Computed properties of Ta3Ru8Al (R3m)

Ta3Ru8Al was derived from Nb3Ru8Al (R3m; itself made from Ta3Co8Al by substitution) by replacing Nb by Ta.

The geometry is from PBEsol (420 eV cutoff) under symmetry constraints. Values from the machine-learned potential SevenNet-0 follow a separate relaxation.

Computing times, on virtual CPUs of a shared Intel Xeon (Granite Rapids) server
Method | k-points | One run
PBEsol | 8×8×8 | 4.4 min on 1 CPU
r2SCAN | 8×8×8 | 2.2 min on 2 CPUs
SevenNet-0 | n/a | under 1 s on 1 CPU
One run is the wall time to compute the 12-atom cell from scratch, at fixed geometry with those k-points, plus any analysis of its bands, orbitals and charges, which differs between methods.

A machine-learned potential finds that this structure, once disturbed, distorts and gains at least 96 meV per atom. The density of states is a broadened average over interpolated bands, and can be 20% or more from the value at the Fermi level itself.

The crystal is trigonal (R3m). Its primitive cell in extended XYZ format, in Å:
12
Lattice="2.5185 4.3621 0 -2.5185 4.3621 0 0 -2.9081 8.1948" pbc="T T T"
Al 0 5.816 5.095
Ta 0 2.908 1.06
Ta 0 5.816 8.141
Ta 0 2.908 4.131
Ru 0 1.446 6.664
Ru 0 7.268 2.551
Ru 1.266 3.639 6.664
Ru -1.257 5.09 2.551
Ru 0 0 4.627
Ru 0 5.816 0.52
Ru -1.266 3.639 6.664
Ru 1.257 5.09 2.551

At 0 K, SevenNet-0 finds it unstable, with imaginary vibration at the zone centre (down to 79i cm⁻¹).

Property | Method and value
Formation energy (eV/atom) | PBEsol gives 0.000, SevenNet-0 gives −0.104
Volume per atom (Å³) | PBEsol gives 15.00, SevenNet-0 gives 15.47
Density of states within 0.4 eV of E_F (states/eV per atom) | PBEsol gives 1.08

It has no band gap in PBEsol, and the states at the Fermi level are mainly Ru d.